Relaxed structures from a DFT study of Ge on Al's site in Al2O3 (R-3c)

They can include metastable forms, forms that only their symmetry keeps from distorting, and reference structures, such as a clean host or a free molecule. Many lattices were held, and may come from another functional.

A supercell with the defect (31 Al, 1 Ge and 48 O atoms, charge -1), relaxed in r2SCAN:
80
Lattice="-4.7539 -8.2341 0 -9.5079 0 0 -4.7539 -2.7447 -8.6536" pbc="T T T"
Al -14.262 -8.234 -8.41
Al -9.511 -8.185 -8.428
Al -11.842 -4.139 -8.427
Al -7.172 -4.144 -8.428
O -13.412 -9.573 -7.557
O -8.425 -9.334 -7.604
O -11.151 -8.356 -7.565
O -15.846 -8.299 -7.557
O -13.526 -6.829 -7.557
O -8.764 -6.713 -7.581
O -10.942 -5.522 -7.581
O -6.202 -5.48 -7.565
O -13.38 -4.506 -7.603
O -8.818 -4.231 -7.58
O -11.17 -2.63 -7.565
O -6.719 -2.627 -7.605
Ge -4.753 -2.743 -7.005
Al -11.888 -6.874 -6.729
Al -7.119 -6.859 -6.729
Al -9.516 -2.736 -6.729
Al -9.508 -5.489 -6.254
Al -16.634 -9.586 -6.234
Al -11.905 -9.613 -6.235
Al -14.246 -5.503 -6.235
O -14.986 -9.715 -5.389
O -12.618 -8.124 -5.389
O -7.852 -8.103 -5.386
O -15.18 -6.867 -5.389
O -10.424 -6.861 -5.406
O -12.598 -5.618 -5.386
O -7.862 -5.6 -5.406
O -10.237 -4.011 -5.407
O -8.072 -2.75 -5.386
O -10.321 -9.665 -5.312
O -5.486 -4.109 -5.311
O -12.714 -2.697 -5.309
Al -14.262 -8.234 -4.556
Al -9.513 -8.23 -4.56
Al -11.878 -4.115 -4.559
Al -7.132 -4.124 -4.559
Al -4.754 -2.745 -4.174
Al -11.886 -6.86 -4.083
Al -7.132 -6.864 -4.083
Al -9.505 -2.745 -4.083
O -8.789 -6.965 -3.251
O -11.146 -5.373 -3.251
O -8.588 -4.13 -3.251
O -10.984 -8.212 -3.205
O -6.207 -8.234 -3.232
O -13.535 -6.975 -3.231
O -6.413 -5.405 -3.205
O -3.822 -4.104 -3.246
O -11.126 -2.851 -3.204
O -6.397 -2.871 -3.246
O -8.782 -1.257 -3.232
O -4.043 -1.257 -3.246
Al -9.508 -5.49 -2.402
Al -4.737 -5.479 -2.413
Al -7.13 -1.393 -2.413
Al -2.394 -1.364 -2.413
Al -14.262 -8.234 -1.901
Al -9.526 -8.235 -1.939
Al -11.877 -4.102 -1.939
Al -7.121 -4.132 -1.94
O -7.887 -8.348 -1.132
O -10.239 -6.747 -1.088
O -12.792 -5.465 -1.132
O -8.054 -5.495 -1.088
O -10.23 -4.23 -1.088
O -5.476 -4.228 -1.083
O -7.844 -2.658 -1.133
O -3.109 -2.63 -1.083
O -5.677 -1.378 -1.082
O -12.622 -8.345 -1.043
O -5.479 -6.76 -1.044
O -10.424 -1.366 -1.044
Al -7.177 -6.873 -0.24
Al -11.872 -6.817 -0.239
Al -9.475 -2.779 -0.24
Al -4.754 -2.745 -0.237

A supercell with the defect (63 Al, 1 Ge and 96 O atoms, charge -1), relaxed in r2SCAN:
160
Lattice="9.5079 -5.4894 -4.3268 0 10.9788 -4.3268 9.5079 5.4894 4.3268" pbc="T T T"
Ge 9.508 5.489 -7.005
Al 9.519 2.733 -6.235
Al 7.115 6.858 -6.235
Al 11.889 6.877 -6.235
O 8.781 -1.474 -5.412
O 8.58 1.36 -5.407
O 11.174 2.617 -5.395
O 6.186 5.482 -5.395
O 13.548 6.751 -5.407
O 15.901 8.342 -5.412
O 6.394 8.357 -5.407
O 11.162 8.369 -5.395
O 3.84 9.601 -5.412
O 8.774 4.131 -5.312
O 11.051 5.533 -5.312
O 8.698 6.804 -5.312
Al 9.516 0.016 -4.568
Al 7.128 4.108 -4.554
Al 11.894 4.119 -4.554
Al 4.763 8.219 -4.567
Al 9.501 8.241 -4.554
Al 14.244 8.233 -4.568
Al 9.507 5.489 -4.162
Al 9.504 -2.691 -4.1
Al 7.129 1.37 -4.083
Al 11.889 1.376 -4.092
Al 4.755 5.484 -4.092
Al 14.264 5.489 -4.083
Al 2.425 9.583 -4.1
Al 7.129 9.609 -4.083
Al 11.879 9.608 -4.092
Al 16.594 9.576 -4.1
O 10.603 -3.837 -3.278
O 10.237 -1.213 -3.253
O 12.808 0.005 -3.251
O 3.107 5.373 -3.251
O 3.338 8.209 -3.253
O 0.883 9.204 -3.278
O 14.948 9.472 -3.253
O 12.607 11.09 -3.251
O 17.037 11.102 -3.278
O 7.858 -2.857 -3.242
O 5.479 -1.247 -3.246
O 8.046 0 -3.243
O 5.478 1.262 -3.246
O 10.234 1.28 -3.248
O 7.84 2.835 -3.211
O 12.618 2.856 -3.244
O 5.671 4.112 -3.244
O 10.438 4.125 -3.231
O 15.183 4.113 -3.246
O 7.861 5.366 -3.231
O 12.64 5.373 -3.211
O 17.356 5.369 -3.246
O 5.499 6.965 -3.248
O 10.224 6.977 -3.231
O 14.992 6.969 -3.243
O 12.79 8.223 -3.248
O 17.561 8.234 -3.242
O 8.042 8.261 -3.211
O 5.484 9.499 -3.243
O 10.233 9.5 -3.244
O 3.104 11.091 -3.242
O 7.862 11.092 -3.246
O 5.688 12.346 -3.246
Al 7.131 -1.375 -2.4
Al 11.889 -1.376 -2.414
Al 4.754 2.747 -2.406
Al 14.259 2.744 -2.406
Al 9.508 2.76 -2.409
Al 2.371 6.86 -2.414
Al 7.144 6.854 -2.409
Al 11.871 6.854 -2.409
Al 16.641 6.863 -2.4
Al 4.751 10.98 -2.4
Al 9.509 10.977 -2.406
Al 14.262 10.985 -2.414
Al 4.755 0.001 -1.926
Al 9.509 0.01 -1.926
Al 14.247 0.003 -1.942
Al 2.386 4.128 -1.942
Al 7.137 4.118 -1.924
Al 11.88 4.122 -1.924
Al 16.637 4.118 -1.926
Al 4.762 8.228 -1.926
Al 9.505 8.228 -1.924
Al 14.252 8.23 -1.926
Al 7.13 12.35 -1.926
Al 11.889 12.338 -1.942
O 8.586 -1.36 -1.078
O 13.339 -1.362 -1.079
O 6.401 -0.107 -1.081
O 11.156 -0.101 -1.089
O 15.882 -0.112 -1.132
O 4.037 1.487 -1.087
O 8.781 1.486 -1.077
O 13.522 1.49 -1.099
O 6.217 2.745 -1.076
O 1.469 2.77 -1.132
O 10.961 2.75 -1.08
O 15.708 2.753 -1.087
O 4.036 4.012 -1.099
O 8.779 4.007 -1.07
O 13.529 4.012 -1.076
O 1.658 5.597 -1.079
O 6.408 5.6 -1.08
O 11.155 5.6 -1.07
O 15.907 5.597 -1.082
O 3.841 6.857 -1.089
O 8.588 6.861 -1.07
O 13.337 6.862 -1.077
O 6.404 8.12 -1.077
O 11.153 8.118 -1.08
O 15.899 8.116 -1.078
O 4.037 9.712 -1.078
O 8.776 9.711 -1.076
O 13.524 9.713 -1.089
O 6.214 10.978 -1.082
O 10.963 10.966 -1.099
O 8.777 12.228 -1.087
O 13.525 12.233 -1.079
O 11.171 13.811 -1.132
O 1.646 -0.108 -1.05
O 18.285 1.48 -1.05
O 8.591 15.096 -1.05
Al 11.881 1.375 -0.25
Al 4.758 5.491 -0.25
Al 11.884 9.602 -0.25
Al 2.402 1.423 -0.24
Al 7.137 1.369 -0.24
Al 16.582 1.369 -0.24
Al 9.507 5.489 -0.23
Al 14.261 5.497 -0.24
Al 7.124 9.602 -0.24
Al 9.538 13.677 -0.24
Al 9.508 2.745 0.24
Al 4.79 2.756 0.236
Al 14.233 2.77 0.236
Al 7.131 6.861 0.24
Al 11.884 6.862 0.24
Al 9.499 10.941 0.236
O 10.422 1.365 1.07
O 15.094 1.436 1.095
O 7.862 2.64 1.09
O 12.594 2.641 1.062
O 3.204 2.678 1.095
O 5.497 4.241 1.062
O 10.229 4.23 1.091
O 8.056 5.495 1.091
O 12.798 5.489 1.09
O 10.238 6.744 1.091
O 5.479 6.76 1.07
O 7.863 8.339 1.09
O 12.622 8.343 1.07
O 10.431 9.587 1.062
O 10.224 12.354 1.095
Al 7.128 4.13 1.923
Al 11.875 4.108 1.923
Al 9.52 8.23 1.923
Al 9.507 5.489 2.426

A supercell with the defect (31 Al, 1 Ge and 48 O atoms, charge -1), relaxed in HSE06:
80
Lattice="-4.7509 -8.2288 0 -9.5018 0 0 -4.7509 -2.7429 -8.6486" pbc="T T T"
Al -14.254 -8.229 -8.406
Al -9.506 -8.178 -8.426
Al -11.835 -4.136 -8.425
Al -7.169 -4.141 -8.426
O -13.404 -9.566 -7.555
O -8.42 -9.328 -7.603
O -11.145 -8.35 -7.563
O -15.837 -8.293 -7.555
O -13.519 -6.824 -7.555
O -8.759 -6.708 -7.579
O -10.935 -5.518 -7.579
O -6.199 -5.476 -7.564
O -13.374 -4.503 -7.603
O -8.814 -4.228 -7.579
O -11.164 -2.628 -7.563
O -6.716 -2.624 -7.605
Ge -4.751 -2.741 -7
Al -11.881 -6.869 -6.729
Al -7.115 -6.854 -6.73
Al -9.511 -2.734 -6.73
Al -9.503 -5.486 -6.252
Al -16.623 -9.579 -6.233
Al -11.9 -9.606 -6.234
Al -14.238 -5.501 -6.233
O -14.977 -9.709 -5.388
O -12.611 -8.118 -5.388
O -7.848 -8.098 -5.386
O -15.172 -6.863 -5.388
O -10.419 -6.856 -5.406
O -12.591 -5.615 -5.386
O -7.858 -5.596 -5.406
O -10.232 -4.008 -5.407
O -8.068 -2.748 -5.386
O -10.314 -9.659 -5.315
O -5.484 -4.104 -5.313
O -12.709 -2.696 -5.311
Al -14.254 -8.229 -4.557
Al -9.509 -8.225 -4.562
Al -11.872 -4.111 -4.561
Al -7.127 -4.122 -4.561
Al -4.752 -2.743 -4.173
Al -11.88 -6.855 -4.083
Al -7.129 -6.86 -4.083
Al -9.5 -2.743 -4.083
O -8.785 -6.961 -3.252
O -11.139 -5.368 -3.253
O -8.584 -4.127 -3.253
O -10.979 -8.207 -3.206
O -6.204 -8.229 -3.233
O -13.527 -6.97 -3.232
O -6.41 -5.402 -3.206
O -3.82 -4.101 -3.248
O -6.393 -2.869 -3.248
O -11.12 -2.848 -3.205
O -8.777 -1.256 -3.232
O -4.042 -1.256 -3.248
Al -9.503 -5.486 -2.405
Al -4.734 -5.475 -2.416
Al -7.127 -1.392 -2.416
Al -2.394 -1.362 -2.416
Al -14.254 -8.229 -1.902
Al -9.521 -8.23 -1.941
Al -11.87 -4.099 -1.941
Al -7.118 -4.13 -1.941
O -7.884 -8.343 -1.135
O -10.234 -6.742 -1.09
O -12.785 -5.46 -1.135
O -8.05 -5.492 -1.09
O -10.224 -4.227 -1.09
O -5.473 -4.226 -1.085
O -7.84 -2.657 -1.136
O -3.108 -2.628 -1.086
O -5.675 -1.377 -1.085
O -12.616 -8.34 -1.044
O -5.476 -6.756 -1.046
O -10.418 -1.364 -1.045
Al -7.173 -6.87 -0.244
Al -11.866 -6.812 -0.243
Al -9.47 -2.777 -0.243
Al -4.752 -2.743 -0.241

A supercell with the defect (31 Al, 1 Ge and 48 O atoms, charge -1), relaxed in PBEsol:
80
Lattice="-4.7727 -8.2666 0 -9.5455 0 0 -4.7727 -2.7555 -8.6721" pbc="T T T"
Al -14.319 -8.266 -8.429
Al -9.551 -8.218 -8.447
Al -11.89 -4.153 -8.446
Al -7.2 -4.16 -8.447
O -13.461 -9.61 -7.575
O -8.459 -9.372 -7.621
O -11.198 -8.389 -7.585
O -15.911 -8.335 -7.575
O -13.584 -6.852 -7.575
O -8.801 -6.738 -7.601
O -10.985 -5.543 -7.601
O -6.226 -5.502 -7.585
O -13.436 -4.523 -7.621
O -8.854 -4.249 -7.6
O -11.215 -2.638 -7.585
O -6.745 -2.636 -7.623
Ge -4.773 -2.754 -7.016
Al -11.937 -6.899 -6.75
Al -7.149 -6.887 -6.75
Al -9.553 -2.747 -6.75
Al -9.547 -5.511 -6.268
Al -16.7 -9.625 -6.248
Al -11.953 -9.649 -6.249
Al -14.305 -5.525 -6.249
O -15.044 -9.756 -5.404
O -12.668 -8.153 -5.404
O -7.884 -8.134 -5.401
O -15.244 -6.894 -5.403
O -10.469 -6.887 -5.421
O -12.648 -5.642 -5.401
O -7.893 -5.624 -5.422
O -10.277 -4.025 -5.422
O -8.107 -2.76 -5.401
O -10.362 -9.705 -5.326
O -5.507 -4.124 -5.325
O -12.767 -2.706 -5.323
Al -14.319 -8.267 -4.572
Al -9.552 -8.262 -4.576
Al -11.926 -4.131 -4.575
Al -7.161 -4.141 -4.575
Al -4.773 -2.756 -4.183
Al -11.934 -6.887 -4.092
Al -7.161 -6.891 -4.092
Al -9.543 -2.755 -4.092
O -8.826 -6.994 -3.261
O -11.192 -5.392 -3.261
O -8.622 -4.146 -3.262
O -3.837 -4.119 -3.256
O -6.423 -2.883 -3.256
O -4.062 -1.26 -3.256
O -6.231 -8.267 -3.242
O -11.027 -8.243 -3.214
O -13.591 -7.004 -3.241
O -6.442 -5.425 -3.215
O -11.17 -2.864 -3.213
O -8.819 -1.259 -3.242
Al -9.546 -5.511 -2.414
Al -4.757 -5.501 -2.426
Al -7.159 -1.397 -2.425
Al -2.404 -1.37 -2.426
Al -14.32 -8.267 -1.905
Al -9.563 -8.268 -1.943
Al -11.925 -4.119 -1.943
Al -7.151 -4.147 -1.944
O -7.917 -8.383 -1.137
O -10.279 -6.772 -1.093
O -12.847 -5.487 -1.137
O -8.09 -5.515 -1.093
O -10.271 -4.249 -1.093
O -5.498 -4.246 -1.089
O -7.876 -2.666 -1.138
O -3.122 -2.64 -1.09
O -5.701 -1.383 -1.088
O -12.672 -8.38 -1.048
O -5.501 -6.785 -1.05
O -10.468 -1.371 -1.049
Al -7.205 -6.9 -0.247
Al -11.92 -6.844 -0.246
Al -9.515 -2.789 -0.246
Al -4.774 -2.755 -0.245
